Relaxed structures: Mg5Rh6Sn

Films of Mg5Rh6Sn with (010) faces were cut to different thicknesses. Each has the bulk's composition, and bare surfaces. Indices refer to the conventional cell of the ordered crystal (Cmmm). On the cubic axes of the simpler crystal in which Mg and Sn aren't told apart, (010) is of the type {110}. The in-plane lattice was held at the bulk's, and all atoms relaxed.

Mg5Rh6Sn (Cmmm), relaxed in PBEsol:
{"group": "Cmmm", "cell": {"a": 4.385, "b": 13.138, "c": 6.196}, "sites": [["Mg", "2a", 0, 0, 0], ["Mg", "4i", 0, 0.3337, 0], ["Mg", "4j", 0, 0.3299, 0.5], ["Rh", "4l", 0, 0.5, 0.2518], ["Rh", "8n", 0, 0.1657, 0.2491], ["Sn", "2d", 0, 0, 0.5]]}

Mg5Rh6Sn (Cmmm), relaxed in r2SCAN+D3(BJ):
{"group": "Cmmm", "cell": {"a": 4.37, "b": 13.093, "c": 6.171}, "sites": [["Mg", "2a", 0, 0, 0], ["Mg", "4i", 0, 0.3338, 0], ["Mg", "4j", 0, 0.3301, 0.5], ["Rh", "4l", 0, 0.5, 0.2506], ["Rh", "8n", 0, 0.1661, 0.2486], ["Sn", "2d", 0, 0, 0.5]]}

The (010) surface of Mg5Rh6Sn (Cmmm), 6.6 Å film, relaxed in r2SCAN:
12
Lattice="6.2112 0 0 0 4.3985 0 0 0 17.4669" pbc="T T F"
Mg 3.106 0 6.412
Mg 0 0 6.507
Rh 1.541 2.199 6.645
Rh 4.67 2.199 6.645
Rh 1.564 0 8.733
Rh 4.647 0 8.733
Mg 0 2.199 8.733
Sn 3.106 2.199 8.733
Rh 1.541 2.199 10.822
Rh 4.67 2.199 10.822
Mg 0 0 10.96
Mg 3.106 0 11.055

The (010) surface of Mg5Rh6Sn (Cmmm), 6.6 Å film, relaxed in PBEsol:
12
Lattice="6.1959 0 0 0 4.3852 0 0 0 17.4669" pbc="T T F"
Mg 3.098 0 6.4
Mg 0 0 6.496
Rh 1.535 2.193 6.659
Rh 4.661 2.193 6.659
Rh 1.563 0 8.733
Rh 4.633 0 8.733
Mg 0 2.193 8.733
Sn 3.098 2.193 8.733
Rh 1.535 2.193 10.808
Rh 4.661 2.193 10.808
Mg 0 0 10.971
Mg 3.098 0 11.067

The (010) surface of Mg5Rh6Sn (Cmmm), 6.6 Å film, relaxed in r2SCAN+D3(BJ):
12
Lattice="6.1715 0 0 0 4.3702 0 0 0 17.4669" pbc="T T F"
Mg 3.086 0 6.409
Mg 0 0 6.499
Rh 1.53 2.185 6.642
Rh 4.642 2.185 6.642
Rh 1.549 0 8.733
Rh 4.623 0 8.733
Mg 0 2.185 8.733
Sn 3.086 2.185 8.733
Rh 1.53 2.185 10.825
Rh 4.642 2.185 10.825
Mg 0 0 10.968
Mg 3.086 0 11.058

The (010) surface of Mg5Rh6Sn (Cmmm), 13.1 Å film, relaxed in r2SCAN:
24
Lattice="6.2112 0 0 0 4.3985 0 0 0 24.0363" pbc="T T F"
Mg 3.106 0 6.39
Mg 0 0 6.472
Rh 1.539 2.199 6.655
Rh 4.673 2.199 6.655
Rh 1.564 0 8.69
Rh 4.647 0 8.69
Mg 0 2.199 8.771
Sn 3.106 2.199 8.764
Mg 0 0 10.892
Mg 3.106 0 10.944
Rh 1.547 2.199 10.933
Rh 4.664 2.199 10.933
Rh 1.547 0 13.103
Rh 4.664 0 13.103
Mg 0 2.199 13.144
Mg 3.106 2.199 13.092
Mg 0 0 15.265
Sn 3.106 0 15.272
Rh 1.564 2.199 15.347
Rh 4.647 2.199 15.347
Rh 1.539 0 17.381
Rh 4.673 0 17.381
Mg 0 2.199 17.564
Mg 3.106 2.199 17.647

The (010) surface of Mg5Rh6Sn (Cmmm), 13.1 Å film, relaxed in PBEsol:
24
Lattice="6.1959 0 0 0 4.3852 0 0 0 24.0363" pbc="T T F"
Mg 3.098 0 6.374
Mg 0 0 6.453
Rh 1.532 2.193 6.688
Rh 4.664 2.193 6.688
Rh 1.563 0 8.681
Rh 4.633 0 8.681
Mg 0 2.193 8.793
Sn 3.098 2.193 8.786
Mg 0 0 10.885
Mg 3.098 0 10.939
Rh 1.543 2.193 10.943
Rh 4.653 2.193 10.943
Rh 1.543 0 13.093
Rh 4.653 0 13.093
Mg 3.098 2.193 13.097
Mg 0 2.193 13.151
Mg 0 0 15.243
Sn 3.098 0 15.251
Rh 1.563 2.193 15.356
Rh 4.633 2.193 15.356
Rh 1.532 0 17.348
Rh 4.664 0 17.348
Mg 0 2.193 17.583
Mg 3.098 2.193 17.662

The (010) surface of Mg5Rh6Sn (Cmmm), 13.1 Å film, relaxed in r2SCAN+D3(BJ):
24
Lattice="6.1715 0 0 0 4.3702 0 0 0 24.0363" pbc="T T F"
Mg 3.086 0 6.405
Mg 0 0 6.482
Rh 1.526 2.185 6.669
Rh 4.645 2.185 6.669
Rh 1.549 0 8.706
Rh 4.623 0 8.706
Mg 0 2.185 8.787
Sn 3.086 2.185 8.778
Mg 0 0 10.898
Mg 3.086 0 10.948
Rh 1.535 2.185 10.942
Rh 4.636 2.185 10.942
Rh 1.535 0 13.094
Rh 4.636 0 13.094
Mg 0 2.185 13.138
Mg 3.086 2.185 13.088
Mg 0 0 15.249
Sn 3.086 0 15.258
Rh 1.549 2.185 15.33
Rh 4.623 2.185 15.33
Rh 1.526 0 17.368
Rh 4.645 0 17.368
Mg 0 2.185 17.554
Mg 3.086 2.185 17.632

The (010) surface of Mg5Rh6Sn (Cmmm), 19.7 Å film, relaxed in r2SCAN:
36
Lattice="6.2112 0 0 0 4.3985 0 0 0 30.6057" pbc="T T F"
Mg 3.106 0 6.382
Mg 0 0 6.46
Rh 1.537 2.199 6.647
Rh 4.674 2.199 6.647
Rh 1.561 0 8.681
Rh 4.65 0 8.681
Mg 0 2.199 8.759
Sn 3.106 2.199 8.751
Mg 0 0 10.895
Mg 3.106 0 10.943
Rh 1.546 2.199 10.914
Rh 4.665 2.199 10.914
Rh 1.549 0 13.11
Rh 4.662 0 13.11
Mg 0 2.199 13.123
Mg 3.106 2.199 13.069
Mg 0 0 15.303
Sn 3.106 0 15.303
Rh 1.565 2.199 15.303
Rh 4.646 2.199 15.303
Rh 1.549 0 17.495
Rh 4.662 0 17.495
Mg 0 2.199 17.483
Mg 3.106 2.199 17.537
Mg 0 0 19.711
Mg 3.106 0 19.663
Rh 1.546 2.199 19.691
Rh 4.665 2.199 19.691
Mg 0 2.199 21.847
Rh 1.561 0 21.925
Rh 4.65 0 21.925
Sn 3.106 2.199 21.854
Rh 1.537 2.199 23.959
Rh 4.674 2.199 23.959
Mg 0 0 24.145
Mg 3.106 0 24.223

The (010) surface of Mg5Rh6Sn (Cmmm), 19.7 Å film, relaxed in PBEsol:
36
Lattice="6.1959 0 0 0 4.3852 0 0 0 30.6057" pbc="T T F"
Mg 3.098 0 6.38
Mg 0 0 6.456
Rh 1.531 2.193 6.687
Rh 4.664 2.193 6.687
Rh 1.56 0 8.685
Rh 4.636 0 8.685
Mg 0 2.193 8.789
Sn 3.098 2.193 8.781
Mg 0 0 10.902
Rh 1.542 2.193 10.932
Rh 4.654 2.193 10.932
Mg 3.098 0 10.951
Rh 1.545 0 13.117
Rh 4.651 0 13.117
Mg 0 2.193 13.132
Mg 3.098 2.193 13.077
Mg 0 0 15.303
Sn 3.098 0 15.303
Rh 1.564 2.193 15.303
Rh 4.632 2.193 15.303
Rh 1.545 0 17.489
Rh 4.651 0 17.489
Mg 0 2.193 17.474
Mg 3.098 2.193 17.529
Mg 0 0 19.704
Mg 3.098 0 19.654
Rh 1.542 2.193 19.674
Rh 4.654 2.193 19.674
Mg 0 2.193 21.817
Sn 3.098 2.193 21.825
Rh 1.56 0 21.921
Rh 4.636 0 21.921
Rh 1.531 2.193 23.919
Rh 4.664 2.193 23.919
Mg 0 0 24.15
Mg 3.098 0 24.226

The (010) surface of Mg5Rh6Sn (Cmmm), 19.7 Å film, relaxed in r2SCAN+D3(BJ):
36
Lattice="6.1715 0 0 0 4.3702 0 0 0 30.6057" pbc="T T F"
Mg 3.086 0 6.418
Mg 0 0 6.491
Rh 1.525 2.185 6.681
Rh 4.647 2.185 6.681
Rh 1.546 0 8.718
Rh 4.625 0 8.718
Mg 0 2.185 8.796
Sn 3.086 2.185 8.786
Mg 0 0 10.921
Rh 1.534 2.185 10.944
Rh 4.637 2.185 10.944
Mg 3.086 0 10.967
Rh 1.537 0 13.12
Rh 4.635 0 13.12
Mg 0 2.185 13.136
Mg 3.086 2.185 13.085
Mg 0 0 15.303
Sn 3.086 0 15.303
Rh 1.55 2.185 15.303
Rh 4.621 2.185 15.303
Rh 1.537 0 17.485
Rh 4.635 0 17.485
Mg 0 2.185 17.469
Mg 3.086 2.185 17.521
Mg 3.086 0 19.639
Mg 0 0 19.685
Rh 1.534 2.185 19.662
Rh 4.637 2.185 19.662
Mg 0 2.185 21.81
Sn 3.086 2.185 21.819
Rh 1.546 0 21.888
Rh 4.625 0 21.888
Rh 1.525 2.185 23.925
Rh 4.647 2.185 23.925
Mg 0 0 24.115
Mg 3.086 0 24.188
